Relaxed structures from a DFT study of Gd on Si's site in SiC (F-43m)

They can include metastable forms and reference structures, such as a clean host or a free molecule. Learned potentials proposed many of the starting structures, and made any amorphous part.

A periodic cell (C72GdSi71, charge +2, atomic moments summing to 0.7 μB), relaxed in r2SCAN:
144
Lattice="-8.7134 -6.535 6.535 -8.7134 -6.535 -6.535 8.7134 -6.535 6.535" pbc="T T T"
Si -6.459 -6.556 -4.292
C -7.627 -7.621 -3.269
C -5.412 -5.426 -3.229
Si -10.898 -8.723 -2.159
Si -6.534 -8.72 -2.17
Si -8.714 -6.535 -2.168
Si -4.339 -6.537 -2.158
C -5.443 -11.977 -1.089
C -11.989 -9.806 -1.085
C -7.623 -9.806 -1.086
C -3.31 -9.758 -1.111
C -9.802 -7.626 -1.091
C -5.458 -7.613 -1.09
C -3.258 -5.445 -1.081
Si -13.068 -13.067 0.001
Si -8.714 -13.065 0.002
Si -10.895 -10.893 0.001
Si -6.535 -10.892 0.004
Si -2.261 -10.809 0.008
Si -8.714 -8.717 0.001
Si -4.382 -8.689 0.008
Si -6.549 -6.534 0.002
Si -2.171 -6.535 0.003
Si -4.374 -4.377 -0.004
Si -0.002 -4.362 0.001
Si -2.238 -2.255 -0.021
Gd -0.119 -12.949 0.091
C -5.442 -14.157 1.09
C -11.985 -11.977 1.09
C -7.622 -11.985 1.084
C -3.265 -11.981 1.086
C -9.804 -9.806 1.085
C -5.446 -9.801 1.088
C -1.089 -9.804 1.086
C -7.63 -7.625 1.089
C -3.264 -7.622 1.083
C 1.084 -7.624 1.093
C -5.455 -5.453 1.087
C -1.089 -5.446 1.094
C -3.303 -3.302 1.108
C 1.088 -3.27 1.088
C 1.339 -11.743 1.335
C -1.326 -1.338 1.334
Si -10.896 -13.066 2.175
Si -6.534 -13.066 2.177
Si -13.052 -10.884 2.186
Si -8.715 -10.901 2.167
Si -4.368 -10.88 2.188
Si -10.888 -8.718 2.169
Si -6.539 -8.715 2.177
Si -2.189 -8.701 2.188
Si 2.183 -8.692 2.186
Si -4.354 -6.537 2.171
Si -0.002 -6.533 2.184
Si -2.184 -4.377 2.188
Si 2.177 -4.362 2.177
Si 0.021 -2.255 2.243
Si -2.255 -13.056 2.256
Si -0.014 -10.814 2.257
C -7.629 -9.822 3.245
C -5.43 -7.625 3.245
C -11.989 -14.151 3.263
C -7.624 -14.156 3.263
C -3.307 -14.177 3.306
C -9.805 -11.983 3.263
C -5.447 -11.98 3.267
C -1.089 -11.981 3.268
C -11.972 -9.797 3.271
C -3.268 -9.801 3.267
C 1.104 -9.76 3.307
C -9.803 -7.623 3.263
C -1.093 -7.621 3.271
C 3.273 -7.616 3.271
C -3.275 -5.452 3.27
C 1.091 -5.448 3.271
C -1.104 -3.306 3.307
C 3.257 -3.262 3.261
Si -10.898 -15.225 4.345
Si -6.534 -15.24 4.347
Si -8.698 -8.732 4.336
Si 4.354 -8.718 4.349
Si -6.519 -6.552 4.335
Si 4.335 -4.348 4.345
Si -8.714 -13.067 4.351
Si -4.381 -13.06 4.378
Si -10.888 -10.898 4.351
Si -6.539 -10.889 4.352
Si -2.19 -10.88 4.368
Si 2.184 -10.882 4.376
Si -4.362 -8.712 4.355
Si -0.01 -8.686 4.382
Si -2.187 -6.535 4.361
Si 2.18 -6.532 4.36
Si -4.357 -4.357 4.351
Si 0.006 -4.38 4.38
C -7.531 -7.719 5.349
C -7.63 -16.341 5.446
C -9.802 -14.159 5.442
C -7.63 -11.979 5.441
C -3.265 -11.986 5.447
C 1.084 -11.974 5.444
C -9.801 -9.805 5.445
C -5.431 -9.821 5.443
C -1.094 -9.796 5.448
C -3.276 -7.622 5.445
C 5.453 -7.62 5.447
C -5.448 -5.447 5.444
C -5.459 -14.16 5.453
C 3.274 -9.796 5.452
C 1.093 -7.614 5.454
C -1.096 -5.454 5.454
Si -6.461 -17.365 6.513
Si -8.714 -15.236 6.532
Si -4.341 -15.228 6.529
Si -6.549 -13.066 6.533
Si -2.173 -13.067 6.532
Si -4.355 -10.897 6.53
Si -0.003 -10.883 6.535
Si -6.52 -8.731 6.517
Si -2.187 -8.706 6.532
Si 2.18 -8.708 6.536
Si 4.347 -6.535 6.532
C -5.415 -16.3 7.643
C -3.261 -14.151 7.623
C -5.458 -11.98 7.613
C -1.09 -11.975 7.62
C -3.276 -9.797 7.615
C 1.09 -9.796 7.619
C -5.447 -7.624 7.622
C -1.097 -7.614 7.614
Si -4.377 -13.071 8.687
Si -0.004 -13.068 8.705
Si -2.187 -10.88 8.688
Si 2.177 -10.891 8.704
Si -4.357 -8.716 8.711
Si 0.005 -8.687 8.687
Si 4.336 -8.72 8.719
C -3.308 -11.959 9.76
C 1.087 -11.981 9.797
C -1.107 -9.759 9.76
C 3.258 -9.807 9.805
Si -2.246 -13.088 10.806
Si 0.018 -10.823 10.807
C -1.343 -11.727 11.713

A periodic cell (C36GdSi35, charge +2, net moment 1 μB), relaxed in HSE06:
72
Lattice="0 -4.3567 8.7134 8.7134 0 4.3567 -4.3567 8.7134 0" pbc="T T T"
C -1.086 3.251 1.072
C 1.345 1.314 1.325
Si 2.26 -0.038 2.234
Si -0.014 2.249 2.242
Si -2.185 4.348 2.175
Si -0.004 6.507 2.16
C -1.088 1.088 3.241
C 1.09 -1.099 3.254
C 3.303 1.093 3.298
C 1.108 3.294 3.294
C -1.09 5.43 3.255
C 3.258 5.447 3.26
C 1.089 7.613 3.261
Si 0.007 0.012 4.33
Si -2.169 6.517 4.348
Si 2.109 6.451 4.33
Si 4.368 -0.016 4.366
Gd 8.569 0.119 4.448
Si 2.186 2.176 4.368
Si 6.45 2.258 4.357
Si -0.021 4.343 4.358
Si 4.328 4.369 4.359
C 3.267 -1.103 5.433
C 1.089 1.079 5.43
C 5.456 1.082 5.44
C -1.085 3.244 5.419
C 3.264 3.264 5.448
C -3.271 5.43 5.428
C 5.443 5.432 5.439
C 1.053 5.406 5.46
C 3.024 7.357 5.693
Si 0.019 -2.118 6.433
Si 2.181 -0.004 6.512
Si -0.006 2.158 6.522
Si 4.346 2.181 6.537
Si -2.177 4.321 6.507
Si 2.163 4.329 6.542
Si -0.021 6.518 6.525
Si 6.457 0.006 6.607
Si 4.379 6.445 6.599
C -3.185 3.166 7.532
C 1.088 -1.112 7.605
C 5.393 -1.116 7.64
C -1.076 1.055 7.612
C 3.259 1.079 7.608
C 1.073 3.245 7.617
C 5.442 3.258 7.616
C -1.107 5.427 7.602
C 3.245 5.398 7.656
Si 6.514 -2.189 8.701
Si 2.246 -2.133 8.668
Si 0.006 -0.013 8.693
Si 4.344 0.011 8.706
Si -2.168 2.147 8.689
Si 2.166 2.158 8.697
Si 6.524 2.177 8.705
Si -0.027 4.333 8.682
Si 4.351 4.325 8.722
C 7.602 -1.058 9.744
C 5.391 -3.265 9.76
C 3.278 -1.066 9.808
C 1.085 1.069 9.789
C 5.439 1.077 9.769
C -1.09 3.247 9.792
C 3.256 3.242 9.797
Si 2.1 4.318 10.797
Si 4.346 -2.175 10.884
Si 2.175 0.006 10.885
Si 6.529 0.014 10.868
Si 4.367 2.156 10.872
C 7.359 -3.02 11.691
C 5.404 -1.048 11.953

A periodic cell (C36GdSi35, charge +1), relaxed in HSE06:
72
Lattice="0 -4.3567 8.7134 8.7134 0 4.3567 -4.3567 8.7134 0" pbc="T T T"
C -1.071 3.266 1.071
C 1.184 1.175 1.185
Si 2.197 0.008 2.177
Si 0.036 2.202 2.187
Si -2.158 4.35 2.178
Si 0.009 6.527 2.162
C -1.077 1.101 3.246
C 1.107 -1.095 3.269
C 3.294 1.082 3.283
C 1.098 3.288 3.285
C -1.068 5.442 3.262
C 3.268 5.44 3.266
C 1.121 7.628 3.277
Si 0.021 0.026 4.322
Si 6.482 2.275 4.347
Si -2.152 6.532 4.349
Si 4.367 0 4.359
Gd 8.332 0.004 4.36
Si -2.171 2.177 4.352
Si 2.188 2.176 4.354
Si -0.007 4.334 4.354
Si 4.345 4.368 4.367
Si 2.122 6.431 4.359
C 3.285 -1.094 5.442
C 1.099 1.09 5.436
C 5.486 1.075 5.433
C -1.082 3.256 5.428
C 3.277 3.26 5.447
C -3.253 5.442 5.432
C 5.459 5.429 5.449
C 1.055 5.4 5.477
C 3.057 7.307 5.756
Si 0.042 -2.084 6.424
Si 2.193 0.004 6.519
Si -0.002 2.165 6.526
Si 4.372 2.182 6.535
Si -2.18 4.325 6.53
Si -0.024 6.514 6.541
Si 6.489 -0.001 6.625
Si 2.18 4.324 6.552
Si 4.406 6.434 6.633
C -3.189 3.165 7.537
C 1.107 -1.093 7.605
C 5.402 -1.121 7.642
C -1.073 1.063 7.618
C 3.278 1.089 7.609
C 1.083 3.248 7.623
C 5.462 3.262 7.62
C -1.108 5.432 7.615
C 3.261 5.383 7.679
Si 2.182 -2.185 8.718
Si 6.532 -2.182 8.706
Si 0.018 -0.006 8.691
Si 4.341 -0.001 8.711
Si -2.168 2.166 8.695
Si 2.178 2.162 8.703
Si -0.029 4.336 8.686
Si 4.378 4.323 8.737
C 7.615 -1.033 9.73
C 5.397 -3.253 9.762
C 3.267 -1.073 9.79
C 1.096 1.08 9.795
C 5.442 1.073 9.763
C 3.273 3.245 9.806
C -1.084 3.258 9.8
Si 2.119 4.344 10.79
Si 4.328 -2.171 10.88
Si 2.177 -0.006 10.885
Si 6.538 0.021 10.866
Si 4.386 2.146 10.876
C 7.402 -2.963 11.652
C 5.405 -1.05 11.946

A periodic cell (C36GdSi35, charge -1), relaxed in HSE06:
72
Lattice="0 -4.3567 8.7134 8.7134 0 4.3567 -4.3567 8.7134 0" pbc="T T T"
C -1.081 3.265 1.083
C 1.292 1.28 1.285
Si 2.226 0.029 2.22
Si 0.039 2.224 2.21
Si -2.175 4.357 2.176
Si 2.185 4.372 2.191
Si 0 6.539 2.181
C -1.075 1.098 3.241
C 1.094 -1.087 3.264
C 3.316 1.098 3.315
C 1.101 3.312 3.303
C -1.088 5.445 3.266
C 3.258 5.465 3.279
C 1.093 7.629 3.275
Si 0.007 0.021 4.328
Si -2.166 2.171 4.338
Si 6.498 2.225 4.323
Si 4.381 0.005 4.378
Si 2.19 2.19 4.364
Si 0.001 4.357 4.361
Si 4.338 4.386 4.36
Si -2.179 6.534 4.356
Si 2.136 6.502 4.395
C 3.269 -1.09 5.446
C 1.099 1.09 5.44
C -1.061 3.248 5.4
C -3.273 5.436 5.442
C 5.446 5.447 5.448
C 5.466 1.091 5.455
C 3.271 3.275 5.455
C 1.045 5.415 5.465
C 3.086 7.431 5.64
Si -0.028 -2.137 6.482
Si 2.179 -0.005 6.532
Si 0.004 2.167 6.527
Si 4.36 2.179 6.536
Si -2.151 4.318 6.49
Si 2.17 4.351 6.546
Si -0.019 6.525 6.542
Si 6.508 -0.03 6.572
Si 4.334 6.496 6.578
C -3.079 3.072 7.44
C 1.099 -1.108 7.621
C 5.397 -1.1 7.642
C -1.046 1.042 7.618
C 3.261 1.093 7.621
C 1.081 3.258 7.624
C 5.449 3.263 7.622
C -1.116 5.433 7.615
C 3.265 5.398 7.668
Si 6.519 -2.181 8.705
Si 2.222 -2.146 8.741
Si 0.022 -0.022 8.709
Si 4.352 0 8.707
Si -2.14 2.136 8.686
Si 2.174 2.177 8.719
Si 4.354 4.331 8.733
Si -0.03 4.351 8.692
C 7.622 -1.047 9.744
C 5.454 1.062 9.748
C 5.39 -3.267 9.758
C 3.293 -1.039 9.809
C 1.089 1.087 9.807
C -1.094 3.264 9.8
C 3.268 3.252 9.821
Si 2.131 4.385 10.848
Si 4.354 -2.161 10.891
Si 6.536 0.007 10.873
Si 4.389 2.134 10.862
C 7.423 -3.065 11.771
C 5.406 -1.035 11.979
Gd 8.707 -4.348 13.065

A periodic cell (C36GdSi35, net moment 1 μB), relaxed in HSE06:
72
Lattice="0 -4.3567 8.7134 8.7134 0 4.3567 -4.3567 8.7134 0" pbc="T T T"
C -1.071 3.254 1.089
C 1.268 1.231 1.26
Si 2.223 0.009 2.215
Si 0.047 2.206 2.22
Si -2.17 4.352 2.186
Si 2.187 4.365 2.193
Si 0.005 6.526 2.183
C -1.074 1.093 3.249
C 1.103 -1.097 3.272
C 3.313 1.088 3.309
C 1.109 3.298 3.303
C -1.08 5.437 3.273
C 3.265 5.457 3.28
C 1.101 7.621 3.283
Si 0.019 0.02 4.326
Si -2.162 2.171 4.346
Si 4.376 -0.001 4.377
Si 2.197 2.182 4.369
Si 6.455 2.268 4.372
Si 0.009 4.349 4.365
Si 4.34 4.386 4.373
Si -2.167 6.529 4.358
Si 2.154 6.495 4.401
C 3.276 -1.098 5.45
C 1.103 1.081 5.443
C -1.058 3.245 5.414
C 5.469 1.083 5.456
C 3.276 3.27 5.459
C -3.265 5.428 5.452
C 1.059 5.413 5.467
C 5.457 5.438 5.457
C 3.132 7.456 5.615
Si 0.019 -2.097 6.441
Si 2.189 -0.007 6.533
Si 0.01 2.161 6.532
Si 4.363 2.179 6.544
Si -2.142 4.312 6.508
Si -0.008 6.521 6.542
Si 6.521 -0.033 6.577
Si 2.177 4.346 6.552
Si 4.352 6.499 6.574
C -3.105 3.099 7.487
C 1.101 -1.114 7.627
C 5.404 -1.097 7.638
C -1.049 1.046 7.625
C 3.267 1.088 7.623
C 1.086 3.253 7.63
C 5.455 3.26 7.629
C -1.106 5.432 7.619
C 3.271 5.404 7.665
Si 2.226 -2.161 8.745
Si 6.522 -2.179 8.69
Si 0.021 -0.019 8.713
Si 4.357 0.001 8.712
Si -2.143 2.139 8.704
Si 2.177 2.167 8.718
Si -0.029 4.339 8.694
Si 4.359 4.334 8.728
C 7.61 -1.046 9.744
C 5.391 -3.252 9.757
C 3.288 -1.046 9.807
C 1.095 1.079 9.809
C 5.454 1.072 9.759
C -1.083 3.255 9.809
C 3.273 3.253 9.822
Si 2.089 4.337 10.807
Si 4.338 -2.162 10.891
Si 6.537 0.022 10.875
Si 4.39 2.135 10.876
C 7.31 -2.956 11.661
C 5.405 -1.034 11.964
Gd 8.62 -4.256 12.981

A periodic cell (C36GdSi35, charge +2, net moment 1 μB), relaxed in DD-RSH-CAM:
72
Lattice="0 -4.3567 8.7134 8.7134 0 4.3567 -4.3567 8.7134 0" pbc="T T T"
C -1.086 3.252 1.071
C 1.348 1.317 1.327
Si 2.261 -0.038 2.235
Si -0.014 2.251 2.243
Si -2.185 4.348 2.175
Si -0.004 6.507 2.159
C -1.087 1.088 3.241
C 1.09 -1.099 3.254
C 3.304 1.093 3.299
C 1.109 3.294 3.294
C -1.09 5.43 3.255
C 3.257 5.447 3.26
C 1.089 7.613 3.261
Si 0.007 0.013 4.33
Si -2.169 6.517 4.347
Si 2.108 6.45 4.33
Si 4.369 -0.015 4.367
Gd 8.57 0.12 4.448
Si 2.186 2.176 4.367
Si 6.449 2.259 4.357
Si -0.02 4.343 4.358
Si 4.327 4.37 4.359
C 3.267 -1.103 5.433
C 1.089 1.079 5.43
C 5.456 1.082 5.441
C -1.085 3.244 5.418
C 3.264 3.264 5.448
C -3.272 5.43 5.428
C 5.443 5.432 5.439
C 1.052 5.405 5.46
C 3.022 7.354 5.695
Si 0.019 -2.118 6.432
Si 2.181 -0.004 6.512
Si -0.006 2.158 6.522
Si 4.346 2.181 6.537
Si -2.176 4.321 6.506
Si 2.163 4.329 6.542
Si -0.021 6.518 6.524
Si 6.457 0.006 6.608
Si 4.379 6.444 6.6
C -3.182 3.163 7.529
C 1.088 -1.112 7.605
C 5.392 -1.117 7.64
C -1.076 1.055 7.612
C 3.259 1.079 7.608
C 1.073 3.245 7.617
C 5.442 3.258 7.616
C -1.107 5.426 7.602
C 3.244 5.398 7.656
Si 6.514 -2.189 8.701
Si 2.247 -2.132 8.668
Si 0.006 -0.013 8.693
Si 4.344 0.011 8.706
Si -2.167 2.146 8.688
Si 2.166 2.158 8.697
Si 6.524 2.177 8.705
Si -0.028 4.334 8.681
Si 4.351 4.324 8.722
C 7.602 -1.058 9.743
C 5.39 -3.265 9.759
C 3.279 -1.066 9.808
C 1.085 1.069 9.789
C 5.438 1.076 9.768
C -1.09 3.247 9.792
C 3.256 3.242 9.797
Si 2.099 4.318 10.796
Si 4.346 -2.175 10.884
Si 2.175 0.005 10.885
Si 6.529 0.014 10.868
Si 4.367 2.154 10.871
C 7.356 -3.017 11.688
C 5.403 -1.047 11.953

A periodic cell (C36GdSi35, charge +1), relaxed in DD-RSH-CAM:
72
Lattice="0 -4.3567 8.7134 8.7134 0 4.3567 -4.3567 8.7134 0" pbc="T T T"
C -1.069 3.265 1.072
C 1.186 1.177 1.185
Si 2.199 0.008 2.176
Si 0.039 2.204 2.188
Si -2.157 4.351 2.177
Si 0.01 6.526 2.163
C -1.075 1.101 3.242
C 1.11 -1.096 3.267
C 3.294 1.082 3.284
C 1.099 3.288 3.288
C -1.069 5.442 3.261
C 3.266 5.443 3.268
C 1.126 7.63 3.277
Si 0.021 0.025 4.319
Si -2.171 2.175 4.349
Si 6.479 2.284 4.345
Si 4.37 0 4.359
Gd 8.334 0.003 4.354
Si 2.191 2.178 4.355
Si -0.009 4.333 4.355
Si 4.343 4.372 4.369
Si 2.116 6.426 4.361
Si -2.152 6.531 4.35
C 3.285 -1.093 5.44
C 1.101 1.087 5.433
C 5.491 1.076 5.431
C -1.082 3.252 5.428
C 3.279 3.261 5.449
C -3.254 5.441 5.431
C 1.051 5.397 5.479
C 5.458 5.431 5.451
C 3.055 7.309 5.758
Si 0.044 -2.085 6.425
Si 2.193 0.003 6.52
Si 0 2.163 6.524
Si 4.372 2.181 6.536
Si -2.179 4.326 6.528
Si -0.025 6.515 6.542
Si 6.481 -0.002 6.633
Si 2.179 4.325 6.554
Si 4.405 6.436 6.632
C -3.186 3.16 7.532
C 1.105 -1.091 7.605
C 5.397 -1.124 7.648
C -1.073 1.064 7.616
C 3.279 1.088 7.609
C 1.083 3.246 7.624
C 5.462 3.262 7.619
C -1.109 5.432 7.614
C 3.262 5.384 7.679
Si 2.182 -2.183 8.716
Si 6.533 -2.183 8.707
Si 0.017 -0.005 8.691
Si 4.339 -0.001 8.716
Si -2.167 2.165 8.696
Si 2.18 2.162 8.702
Si -0.03 4.337 8.685
Si 4.376 4.322 8.737
C 7.619 -1.035 9.729
C 5.393 -3.252 9.761
C 3.264 -1.074 9.792
C 1.096 1.081 9.795
C 5.444 1.072 9.762
C 3.274 3.244 9.808
C -1.083 3.257 9.8
Si 2.118 4.346 10.784
Si 4.329 -2.17 10.881
Si 2.177 -0.005 10.887
Si 6.54 0.019 10.864
Si 4.386 2.143 10.874
C 7.402 -2.961 11.654
C 5.402 -1.044 11.946

A periodic cell (C36GdSi35, charge -1), relaxed in DD-RSH-CAM:
72
Lattice="0 -4.3567 8.7134 8.7134 0 4.3567 -4.3567 8.7134 0" pbc="T T T"
C -1.081 3.265 1.082
C 1.298 1.285 1.291
Si 2.228 0.029 2.222
Si 0.039 2.226 2.211
Si -2.175 4.357 2.176
Si 2.185 4.373 2.191
Si 0 6.54 2.181
C -1.075 1.098 3.24
C 1.094 -1.086 3.263
C 3.317 1.098 3.316
C 1.101 3.313 3.304
C -1.088 5.446 3.266
C 3.259 5.465 3.279
C 1.094 7.629 3.276
Si 0.007 0.022 4.328
Si -2.166 2.171 4.338
Si 6.497 2.227 4.323
Si 4.381 0.005 4.379
Si 2.191 2.191 4.365
Si 0.001 4.357 4.361
Si 4.338 4.386 4.36
Si -2.179 6.534 4.356
Si 2.135 6.501 4.396
C 3.269 -1.091 5.446
C 1.099 1.09 5.44
C -1.06 3.247 5.399
C -3.274 5.435 5.442
C 5.446 5.447 5.448
C 5.466 1.09 5.455
C 3.272 3.275 5.455
C 1.044 5.414 5.466
C 3.081 7.426 5.644
Si -0.028 -2.135 6.48
Si 2.179 -0.005 6.532
Si 0.004 2.167 6.527
Si 4.361 2.179 6.536
Si -2.15 4.317 6.489
Si 2.17 4.35 6.547
Si -0.02 6.525 6.542
Si 6.506 -0.031 6.574
Si 4.334 6.494 6.579
C -3.075 3.067 7.435
C 1.1 -1.109 7.622
C 5.396 -1.1 7.643
C -1.045 1.041 7.618
C 3.261 1.093 7.621
C 1.081 3.257 7.624
C 5.45 3.263 7.622
C -1.117 5.432 7.615
C 3.265 5.397 7.669
Si 6.519 -2.181 8.704
Si 2.224 -2.144 8.741
Si 0.023 -0.022 8.709
Si 4.352 0 8.707
Si -2.139 2.134 8.686
Si 2.174 2.177 8.72
Si 4.354 4.33 8.733
Si -0.03 4.351 8.691
C 7.622 -1.046 9.743
C 5.454 1.062 9.746
C 5.389 -3.267 9.757
C 3.293 -1.038 9.81
C 1.089 1.087 9.807
C -1.094 3.265 9.8
C 3.269 3.252 9.822
Si 2.129 4.385 10.847
Si 4.354 -2.161 10.891
Si 6.536 0.007 10.873
Si 4.389 2.132 10.861
C 7.418 -3.061 11.766
C 5.405 -1.034 11.979
Gd 8.707 -4.348 13.065

A periodic cell (C36GdSi35, net moment 1 μB), relaxed in DD-RSH-CAM:
72
Lattice="0 -4.3567 8.7134 8.7134 0 4.3567 -4.3567 8.7134 0" pbc="T T T"
C -1.073 3.257 1.089
C 1.271 1.234 1.261
Si 2.225 0.01 2.215
Si 0.046 2.208 2.217
Si -2.172 4.353 2.188
Si 2.189 4.364 2.192
Si 0.004 6.523 2.182
C -1.074 1.097 3.248
C 1.104 -1.096 3.271
C 3.314 1.089 3.308
C 1.108 3.299 3.301
C -1.08 5.436 3.274
C 3.262 5.458 3.281
C 1.099 7.62 3.28
Si 0.019 0.023 4.324
Si -2.164 2.171 4.347
Si 4.379 0.001 4.377
Si 2.199 2.184 4.367
Si 6.456 2.268 4.372
Si 0.009 4.348 4.365
Si 4.337 4.388 4.373
Si -2.166 6.53 4.357
Si 2.153 6.497 4.401
C 3.279 -1.097 5.448
C 1.106 1.082 5.442
C -1.06 3.246 5.413
C 5.469 1.086 5.458
C 3.276 3.271 5.461
C -3.265 5.43 5.451
C 1.058 5.413 5.466
C 5.455 5.439 5.459
C 3.13 7.455 5.619
Si 0.018 -2.098 6.442
Si 2.192 -0.006 6.532
Si 0.01 2.16 6.529
Si 4.363 2.18 6.547
Si -2.145 4.312 6.507
Si -0.007 6.522 6.543
Si 6.521 -0.031 6.578
Si 2.175 4.347 6.553
Si 4.35 6.499 6.577
C -3.104 3.094 7.485
C 1.104 -1.114 7.624
C 5.407 -1.099 7.64
C -1.049 1.046 7.623
C 3.27 1.085 7.625
C 1.085 3.251 7.63
C 5.454 3.262 7.633
C -1.107 5.432 7.616
C 3.269 5.404 7.667
Si 2.226 -2.16 8.742
Si 6.522 -2.181 8.697
Si 0.021 -0.02 8.71
Si 4.36 -0.001 8.714
Si -2.143 2.136 8.703
Si 2.178 2.164 8.716
Si -0.031 4.34 8.69
Si 4.356 4.334 8.732
C 7.615 -1.045 9.742
C 5.388 -3.258 9.756
C 3.29 -1.049 9.807
C 1.094 1.077 9.808
C 5.455 1.07 9.762
C -1.083 3.254 9.808
C 3.27 3.251 9.823
Si 2.09 4.339 10.81
Si 4.344 -2.163 10.893
Si 6.539 0.016 10.876
Si 4.388 2.133 10.875
C 7.313 -2.959 11.666
C 5.404 -1.032 11.969
Gd 8.614 -4.249 12.974
